Relaxed structures: Cs2ZrI6

The amount of Ba in Cs2ZrI6 was varied, by putting it in place of one Cs atom in cells of 36 and 18 atoms. In each cell the atoms and the lattice relaxed.

Ba substituting for Cs in Cs2ZrI6 (Fm-3m), 12.5% Ba, spin-polarized, relaxed in PBEsol (VASP) (doubtful: the result may have an error that comes from the set-up or the analysis):
36
Lattice="8.0935 -8.0933 0.0142 8.2539 8.2537 -0.0001 0.0099 -0.0101 11.4458" pbc="T T T"
I 5.958 1.936 0.025
I 9.974 -6.008 0.153
I 6.244 -2.077 0.16
I 8.325 0.235 2.79
I 8.09 8.019 2.809
Cs 8.293 -3.853 2.865
Cs 4.086 0.034 2.857
Cs 12.24 0.093 2.864
I 12.072 4.036 2.906
Cs 8.157 4.105 2.857
I 4.288 4.271 2.925
I 10.069 -5.903 5.57
I 6.138 -2.173 5.577
I 10.406 -1.846 5.733
I 5.989 1.904 5.689
Zr 12.29 4.18 5.719
I 2.139 -1.889 5.769
I 14.098 2.01 5.771
Zr 4.135 4.034 5.778
I 9.997 2.452 6.119
I 6.393 5.832 6.102
I 12.029 -4.134 8.61
Cs 8.138 -4.019 8.588
I 4.145 -3.895 8.605
I 8.023 -0.129 8.565
I 0.168 0.081 8.556
Cs 4.153 0.09 8.581
Cs 12.209 0.052 8.588
Ba 8.886 4.823 8.581
I 6.515 5.934 11.043
I 9.896 2.328 11.058
I 2.173 -1.924 11.392
I 10.31 -1.752 11.442
Zr 8.098 0.071 11.383
I 14.167 1.942 11.404
Zr 16.337 0.134 11.456

Ba substituting for Cs in Cs2ZrI6 (Fm-3m), 25% Ba, spin-polarized, relaxed in PBEsol (VASP) (doubtful: the result may have an error that comes from the set-up or the analysis):
18
Lattice="-3.9029 3.9455 -5.7946 -4.0603 4.0102 5.9517 8.1441 8.1368 -0.0646" pbc="T T T"
Zr 4.205 11.996 -5.794
I 2.315 9.833 -5.592
I -4.172 4.22 -2.879
I -0.306 8.265 -2.821
Cs -0.173 4.272 -2.726
Cs -4.074 8.071 -2.451
I 1.784 10.448 -0.365
I 2.326 6.38 -0.321
I 1.689 2.169 -0.157
I 5.839 9.839 -0.225
Zr 0.08 8.163 0.032
I -1.704 5.953 0.307
I -2.106 9.891 0.526
I -5.79 6.132 0.58
Ba 4.344 7.845 2.345
I 0.829 8.096 2.836
Cs 0.296 11.943 2.858
I 4.144 11.442 3.119
